Crystal record: Zr3AgZn2 (P4mm)

Zr3AgZn2 was derived from Zr3PdZn2 (P4mm) by replacing Pd by Ag.

How was it computed?
Structure relaxed by r2SCAN in our DFT code. Relaxed separately: PBEsol (our DFT code).

Computing times, on virtual CPUs of a shared AMD EPYC server
Method | k-points | One run
r2SCAN (our DFT code) | 11×11×4 | 46 s on 1 CPU
PBEsol (our DFT code) | 11×11×4 | 36 s on 1 CPU
r2SCAN+D3(BJ)-ATM+SOC (our DFT code) | 11×11×4 | 76 s on 2 CPUs
HSE06 (our DFT code) | 9×9×3 | 55 s on 4 CPUs
One run is the wall time to compute the 6-atom cell from scratch, at fixed geometry with those k-points, plus any analysis of its bands, orbitals and charges, which differs between methods.

The cell's proportions changed by 27% as it relaxed. The plasma energy is the unscreened one, from the bands' slopes on the Fermi surface, which was sampled on a fine grid of its own, and not on the k-mesh. It is not the plasmon's energy, which is shifted by transitions between bands. Among metals that have been measured, Drude fits to optical data mostly come within 10% of such values for simple and noble metals. They are up to about 40% lower for transition metals and their compounds, and lower still for strongly correlated ones. The mean over directions is a root mean square. The resistivity is only the part that phonons cause in a perfect, ordered crystal, by the Boltzmann equation with harmonic phonons and no thermal expansion. In tests, half of 74 compounds measured 1.1 to 2 times r2SCAN's value, or 1.2 to 2.1 times PBEsol's, in part from their defects. A quarter measured more, carbides often several times as much, and a few about a third less than was computed. The mean over directions is the inverse of the mean conductivity, and is near a polycrystal's value.

Where are the atoms?
{"space_group": "P4mm (No. 99)", "abc_angstrom": [3.175, 3.175, 11.387], "angles": [90, 90, 90], "sites": [["Zn", "1a", 0, 0, 0.7014], ["Zn", "1b", 0.5, 0.5, 0.1684], ["Zr", "1a", 0, 0, 0.0136], ["Zr", "1a", 0, 0, 0.3357], ["Zr", "1b", 0.5, 0.5, 0.529], ["Ag", "1b", 0.5, 0.5, 0.8315]]}

What is known of its stability?
At 0 K, r2SCAN finds no imaginary vibration in a supercell of 192 atoms.

What does the calculation predict?
Property | r2SCAN | PBEsol
Formation energy (eV/atom) | −0.171 | −0.175
Volume per atom (Å³) | 19.13 | 18.46
Resistivity from phonons at 300 K (mean over directions), in μΩ cm | 45.2 | 43.1
Drude plasma energy (mean over directions), in eV | 3.24 | 3.50

It has no band gap in r2SCAN, and the states at the Fermi level are mainly Zr d. It has none in HSE06 either. VdW-DF2 in the program VASP disagrees on the volume per atom, giving 20.87 Å³.